Relaxed structures: Zn5SSe3Te

Films of Zn5SSe3Te with (11-20) faces were cut to different thicknesses. Each has the bulk's composition, and bare surfaces. Indices refer to the conventional cell of the ordered crystal (R3m). The in-plane lattice was held at the bulk's, and all atoms relaxed.

The (11-20) surface of Zn5SSe3Te (R3m), 4.0 Å film, relaxed in HSE06:
20
Lattice="16.7348 0.0001 0 -0.9836 6.9578 0 0 0 15.004" pbc="T T F"
Te 4.792 6.844 6.048
Se 15.59 1.144 6.336
Se 1.793 3.917 6.334
Se 11.659 5.335 6.348
S 8.74 2.679 6.56
Zn 2.547 6.074 7.124
Zn 13.432 0.493 7.185
Zn 6.638 2.047 7.211
Zn -0.365 3.263 7.183
Zn 9.498 4.733 7.216
Zn 9.99 1.254 7.788
Zn 12.94 3.972 7.819
Zn 6.147 5.526 7.793
Zn -0.857 6.742 7.821
Zn 3.039 2.595 7.88
S 8.248 6.158 8.444
Se 2.285 0.438 8.67
Se 12.151 1.856 8.656
Se 15.099 4.623 8.668
Te 5.284 3.365 8.956

The (11-20) surface of Zn5SSe3Te (R3m), 4.0 Å film, relaxed in PBEsol:
20
Lattice="16.5302 0 0 -0.9716 6.8729 0 0 0 15.004" pbc="T T F"
Te 4.732 6.762 6.053
Se 15.399 1.13 6.326
Se 1.768 3.874 6.324
Se 11.516 5.27 6.339
S 8.636 2.644 6.547
Zn 2.515 6.003 7.14
Zn 13.268 0.487 7.197
Zn 6.562 2.02 7.225
Zn -0.361 3.221 7.197
Zn 9.382 4.673 7.227
Zn 9.868 1.236 7.777
Zn 12.782 3.923 7.807
Zn 6.076 5.456 7.779
Zn -0.847 6.658 7.807
Zn 3.001 2.566 7.864
S 8.151 6.08 8.457
Se 2.254 0.437 8.68
Se 12.002 1.833 8.665
Se 14.913 4.566 8.678
Te 5.217 3.326 8.951

The (11-20) surface of Zn5SSe3Te (R3m), 4.0 Å film, relaxed in r2SCAN:
20
Lattice="16.6298 -0.0011 0 -0.9779 6.9177 0 0 0 15.004" pbc="T T F"
Te 4.761 6.806 6.048
Se 15.491 1.137 6.339
Se 1.78 3.896 6.338
Se 11.584 5.304 6.352
S 8.684 2.666 6.563
Zn 2.532 6.039 7.129
Zn 13.349 0.487 7.192
Zn 6.598 2.032 7.221
Zn -0.362 3.241 7.192
Zn 9.439 4.704 7.224
Zn 9.928 1.245 7.78
Zn 12.86 3.946 7.812
Zn 6.109 5.491 7.783
Zn -0.851 6.7 7.812
Zn 3.021 2.58 7.875
S 8.195 6.125 8.441
Se 2.269 0.437 8.666
Se 12.073 1.845 8.652
Se 15.002 4.596 8.665
Te 5.25 3.347 8.956

The (11-20) surface of Zn5SSe3Te (R3m), 6.0 Å film, relaxed in HSE06:
30
Lattice="16.7348 0.0001 0 -0.9836 6.9578 0 0 0 17.0079" pbc="T T F"
Te 4.992 6.585 6.112
Se 15.696 1.039 6.363
Se 1.852 3.831 6.354
Se 11.734 5.241 6.371
S 8.928 2.55 6.525
Zn 6.749 1.978 6.779
Zn 13.421 0.512 6.896
Zn -0.416 3.291 6.893
Zn 2.557 6.077 6.859
Zn 9.473 4.725 6.977
Zn 16.559 0.126 8.504
Se 2.311 0.437 8.504
Zn 9.722 1.524 8.504
Se 12.188 1.853 8.504
Zn 2.672 2.921 8.504
Te 5.315 3.264 8.504
Zn 12.608 4.321 8.504
Se 15.084 4.629 8.504
Zn 5.941 5.82 8.504
S 8.323 6.079 8.504
Zn 9.473 4.725 10.031
Zn 13.421 0.512 10.112
Zn -0.416 3.291 10.115
Zn 2.557 6.077 10.149
Zn 6.749 1.978 10.229
S 8.928 2.55 10.483
Se 15.696 1.039 10.645
Se 11.734 5.241 10.637
Se 1.852 3.831 10.653
Te 4.992 6.585 10.896

The (11-20) surface of Zn5SSe3Te (R3m), 6.0 Å film, relaxed in PBEsol:
30
Lattice="16.5302 0 0 -0.9716 6.8729 0 0 0 17.0079" pbc="T T F"
Te 4.936 6.498 6.129
Se 15.512 1.018 6.369
Se 1.834 3.781 6.36
Se 11.593 5.169 6.377
S 8.829 2.511 6.532
Zn 6.675 1.944 6.833
Zn 13.267 0.495 6.947
Zn -0.404 3.241 6.945
Zn 2.535 5.998 6.909
Zn 9.363 4.658 7.029
Zn 16.342 0.14 8.504
Se 2.269 0.45 8.504
Zn 9.588 1.51 8.504
Se 12.028 1.842 8.504
Zn 2.623 2.906 8.504
Te 5.236 3.241 8.504
Zn 12.435 4.283 8.504
Se 14.884 4.586 8.504
Zn 5.858 5.773 8.504
S 8.209 6.019 8.504
Zn 9.363 4.658 9.979
Zn 13.267 0.495 10.061
Zn -0.404 3.241 10.063
Zn 2.535 5.998 10.099
Zn 6.675 1.944 10.174
S 8.829 2.511 10.476
Se 15.512 1.018 10.639
Se 1.834 3.781 10.648
Se 11.593 5.169 10.631
Te 4.936 6.498 10.879

The (11-20) surface of Zn5SSe3Te (R3m), 6.0 Å film, relaxed in r2SCAN:
30
Lattice="16.6298 -0.0011 0 -0.9779 6.9177 0 0 0 17.0079" pbc="T T F"
Te 4.962 6.548 6.116
Se 15.598 1.031 6.371
Se 1.838 3.811 6.362
Se 11.658 5.21 6.378
S 8.876 2.534 6.532
Zn 6.714 1.96 6.807
Zn 13.343 0.501 6.925
Zn -0.41 3.265 6.923
Zn 2.547 6.038 6.885
Zn 9.417 4.692 7.007
Zn 16.45 0.129 8.504
Se 2.292 0.44 8.504
Zn 9.656 1.515 8.504
Se 12.108 1.846 8.504
Zn 2.648 2.91 8.504
Te 5.277 3.249 8.504
Zn 12.52 4.301 8.504
Se 14.981 4.606 8.504
Zn 5.896 5.796 8.504
S 8.264 6.051 8.504
Zn 9.417 4.692 10.001
Zn 13.343 0.501 10.083
Zn -0.41 3.265 10.085
Zn 2.547 6.038 10.123
Zn 6.714 1.96 10.201
S 8.876 2.534 10.476
Se 15.598 1.031 10.637
Se 1.838 3.811 10.646
Se 11.658 5.21 10.629
Te 4.962 6.548 10.892

The (11-20) surface of Zn5SSe3Te (R3m), 8.0 Å film, relaxed in HSE06:
40
Lattice="16.7348 0.0001 0 -0.9836 6.9578 0 0 0 19.0119" pbc="T T F"
Te 4.97 6.608 5.958
Se 15.663 1.049 6.322
Se 1.864 3.823 6.323
Se 11.745 5.236 6.34
S 8.939 2.543 6.558
Zn 6.769 1.924 6.834
Zn 2.608 6.042 6.913
Zn 13.432 0.474 7.002
Zn -0.369 3.248 6.983
Zn 9.535 4.692 7.1
Zn 6.018 5.759 8.226
Zn 16.607 0.058 8.34
Zn 9.74 1.469 8.448
Zn 2.755 2.849 8.37
Zn 12.695 4.247 8.356
Se 2.329 0.395 8.521
Te 5.376 3.238 8.548
S 8.353 6.047 8.549
Se 12.199 1.816 8.582
Se 15.143 4.584 8.57
Se 15.635 1.106 10.442
Se 11.708 5.295 10.43
S 8.845 2.568 10.463
Se 1.838 3.874 10.491
Te 4.884 6.717 10.463
Zn 9.248 4.947 10.564
Zn 2.263 6.328 10.642
Zn 13.187 0.768 10.655
Zn 16.115 3.537 10.672
Zn 6.51 2.28 10.786
Zn 10.027 1.213 11.912
Zn 12.94 3.953 12.01
Zn -0.861 6.727 12.029
Zn 3.1 2.563 12.099
Zn 6.277 5.402 12.178
S 8.447 6.022 12.454
Se 2.356 0.344 12.689
Se 12.236 1.758 12.672
Se 15.171 4.528 12.69
Te 5.462 3.129 13.054

The (11-20) surface of Zn5SSe3Te (R3m), 8.0 Å film, relaxed in PBEsol:
40
Lattice="16.5302 0 0 -0.9716 6.8729 0 0 0 19.0119" pbc="T T F"
Te 4.909 6.526 5.977
Se 15.475 1.03 6.338
Se 1.85 3.771 6.342
Se 11.604 5.165 6.357
S 8.84 2.502 6.582
Zn 6.696 1.883 6.903
Zn -0.351 3.195 7.04
Zn 2.588 5.962 6.967
Zn 13.277 0.456 7.059
Zn 9.429 4.622 7.159
Zn 5.937 5.707 8.23
Zn 16.393 0.068 8.354
Zn 2.714 2.826 8.388
Zn 12.531 4.203 8.371
Se 2.293 0.399 8.535
Zn 9.607 1.453 8.475
Se 12.042 1.8 8.599
Te 5.305 3.211 8.572
Se 14.953 4.535 8.586
S 8.243 5.979 8.564
Se 15.439 1.098 10.426
S 8.729 2.542 10.448
Se 11.557 5.236 10.413
Te 4.819 6.648 10.44
Se 1.808 3.836 10.476
Zn 9.122 4.89 10.537
Zn 13.017 0.766 10.641
Zn 2.228 6.262 10.624
Zn 15.907 3.504 10.658
Zn 6.423 2.271 10.781
Zn 9.915 1.186 11.853
Zn 3.074 2.525 12.045
Zn 12.791 3.892 11.953
Zn -0.837 6.632 11.972
Zn 6.21 5.319 12.109
S 8.355 5.939 12.43
Se 2.336 0.334 12.67
Se 12.09 1.729 12.655
Se 14.989 4.467 12.674
Te 5.395 3.09 13.035

The (11-20) surface of Zn5SSe3Te (R3m), 8.0 Å film, relaxed in r2SCAN:
40
Lattice="16.6298 -0.0011 0 -0.9779 6.9177 0 0 0 19.0119" pbc="T T F"
Te 4.94 6.57 5.965
Se 15.565 1.041 6.336
Se 1.852 3.8 6.339
Se 11.67 5.204 6.355
S 8.888 2.525 6.574
Zn 6.735 1.901 6.865
Zn 2.598 6.003 6.938
Zn 13.354 0.463 7.031
Zn -0.361 3.221 7.013
Zn 9.48 4.657 7.13
Zn 5.974 5.736 8.232
Zn 16.496 0.061 8.35
Zn 2.733 2.837 8.382
Zn 12.61 4.225 8.367
Se 2.311 0.395 8.524
Zn 9.674 1.461 8.463
Se 12.12 1.807 8.586
Te 5.341 3.224 8.551
Se 15.045 4.56 8.574
S 8.297 6.015 8.554
Se 15.534 1.101 10.438
Se 11.631 5.266 10.426
S 8.786 2.556 10.458
Se 1.822 3.854 10.488
Zn 9.185 4.92 10.549
Te 4.852 6.683 10.461
Zn 13.099 0.766 10.645
Zn 2.244 6.296 10.63
Zn 16.007 3.52 10.662
Zn 6.463 2.277 10.78
Zn 9.969 1.198 11.882
Zn 12.865 3.922 11.981
Zn -0.85 6.68 11.999
Zn 3.087 2.544 12.074
Zn 6.246 5.36 12.147
S 8.399 5.984 12.438
Se 2.341 0.341 12.673
Se 12.159 1.745 12.657
Se 15.076 4.5 12.676
Te 5.429 3.111 13.047
